Relaxed structures: CuNi2GeO6

One point defect at a time was put into CuNi2GeO6: O vacancy (site 2 of 2); Ni vacancy (site 1 of 2). The perfect cell has 40 atoms. Its lattice was held, and the atoms relaxed.

A neutral O vacancy (site 2 of 2) in CuNi2GeO6 (R3), 40-atom cell, spin-polarized, relaxed in PBEsol (doubtful):
39
Lattice="4.8466 -2.5736 -4.6605 0.1643 -5.8261 4.2264 -4.9411 -2.7163 -4.4766" pbc="T T T"
Ni -0.035 -5.423 -6.523
O -0.696 -6.969 -5.651
O 1.644 -5.3 -5.602
O -1.014 -4.117 -5.534
Ni 0.034 -8.347 -4.355
Ni 2.415 -4.072 -4.193
Ni -2.468 -4.127 -4.132
O 0.873 -9.892 -3.458
O -1.657 -8.271 -3.378
O 3.228 -5.635 -3.375
O 0.936 -7.016 -3.309
O -1.655 -5.595 -3.152
O 3.367 -2.653 -3.229
O -4.161 -4.114 -3.14
O 0.706 -4.094 -3.135
O -1.518 -2.734 -3.117
Ge 0.064 -5.677 -2.505
Ge 4.909 -5.505 -2.539
Ge 2.433 -1.293 -2.34
Ge -2.468 -1.402 -2.209
Ni -2.413 -7.017 -2.086
Ni 2.496 -6.982 -2.13
Ni -0.005 -2.757 -1.966
O 1.891 -8.58 -1.27
O 4.175 -6.788 -1.258
O -3.018 -8.603 -1.234
O -0.779 -6.761 -1.147
O -3.374 -5.738 -1.075
O 1.4 -5.653 -1.124
O 1.638 -2.595 -1.079
O -0.961 -1.523 -0.98
Cu 0.117 -8.471 -0.45
Cu 2.475 -4.184 -0.342
Cu -2.33 -4.326 -0.202
Ni 0.042 -5.702 0.248
O 0.946 -7.241 1.019
O -1.583 -5.665 1.202
O 0.962 -4.273 1.178
Cu 0.165 -5.855 4.113

A neutral O vacancy (site 2 of 2) in CuNi2GeO6 (R3), 40-atom cell, spin-polarized, relaxed in r2SCAN (second run) (doubtful):
39
Lattice="4.851 -2.5753 -4.6858 0.1649 -5.8327 4.2514 -4.9464 -2.7182 -4.5018" pbc="T T T"
Ge 2.382 -3.972 -6.896
Ge -2.497 -4.011 -6.832
Ni -0.03 -5.437 -6.577
O -0.714 -6.986 -5.715
O 1.662 -5.336 -5.663
O -1.001 -4.101 -5.595
Ni 0.027 -8.364 -4.362
Ni 2.409 -4.092 -4.191
Ni -2.461 -4.11 -4.145
O 0.902 -9.929 -3.48
O -1.688 -8.286 -3.384
O 3.258 -5.673 -3.401
O 0.917 -7.017 -3.297
O -1.635 -5.647 -3.261
O -4.205 -4.126 -3.167
O -1.504 -2.687 -3.154
O 3.379 -2.628 -3.234
O 0.679 -4.128 -3.122
Ge 0.062 -5.695 -2.52
Ge 4.903 -5.518 -2.535
Ni -2.418 -7.008 -2.108
Ni 2.493 -6.991 -2.125
Ni 0.013 -2.726 -2.014
O -3.039 -8.613 -1.252
O 1.874 -8.62 -1.278
O 4.199 -6.823 -1.258
O -0.793 -6.644 -1.167
O -3.38 -5.719 -1.102
O 1.41 -5.6 -1.113
O 1.659 -2.605 -1.081
O -0.954 -1.481 -1.015
Cu 0.139 -8.481 -0.47
Cu 2.472 -4.198 -0.301
Cu -2.398 -4.348 -0.138
Ni 0.065 -5.736 0.316
O 1.022 -7.293 0.985
O -1.633 -5.702 1.192
O 0.944 -4.243 1.208
Cu 0.165 -5.864 4.172

A neutral Ni vacancy (site 1 of 2) in CuNi2GeO6 (R3), 40-atom cell, spin-polarized, relaxed in r2SCAN:
{"group": "R3", "cell": {"a": 9.802, "c": 13.447}, "sites": [["Cu", "3a", 0, 0, 0.0088], ["Cu", "9b", 0.1628, 0.3344, 0.3281], ["Ge", "3a", 0, 0, 0.4992], ["Ge", "9b", 0.1722, 0.8211, 0.8322], ["Ni", "3a", 0, 0, 0.7038], ["Ni", "9b", 0.0024, 0.5018, 0.6951], ["Ni", "9b", 0.1677, 0.8311, 0.5284], ["O", "9b", 0.0024, 0.65, 0.5952], ["O", "9b", 0.0053, 0.8418, 0.0971], ["O", "9b", 0.0086, 0.3391, 0.4394], ["O", "9b", 0.0121, 0.1565, 0.5957], ["O", "9b", 0.0126, 0.837, 0.4358], ["O", "9b", 0.0154, 0.1822, 0.933], ["O", "9b", 0.1587, 0.6769, 0.4387], ["O", "9b", 0.1654, 0.4717, 0.9391]]}

A neutral Ni vacancy (site 1 of 2) in CuNi2GeO6 (R3), 40-atom cell, spin-polarized, relaxed in PBEsol (doubtful):
{"group": "R3", "cell": {"a": 9.79, "c": 13.377}, "sites": [["Cu", "3a", 0, 0, 0.9878], ["Cu", "9b", 0.0007, 0.4971, 0.0043], ["Ge", "3a", 0, 0, 0.4981], ["Ge", "9b", 0.0181, 0.5116, 0.4987], ["Ni", "3a", 0, 0, 0.2932], ["Ni", "9b", 0.0041, 0.5018, 0.8009], ["Ni", "9b", 0.1679, 0.8318, 0.6348], ["O", "9b", 0.0025, 0.3419, 0.8912], ["O", "9b", 0.0091, 0.8278, 0.2244], ["O", "9b", 0.0204, 0.6805, 0.7328], ["O", "9b", 0.0286, 0.1941, 0.7244], ["O", "9b", 0.1559, 0.0118, 0.4003], ["O", "9b", 0.1643, 0.4856, 0.7299], ["O", "9b", 0.1647, 0.1554, 0.8974], ["O", "9b", 0.1674, 0.6792, 0.2273]]}
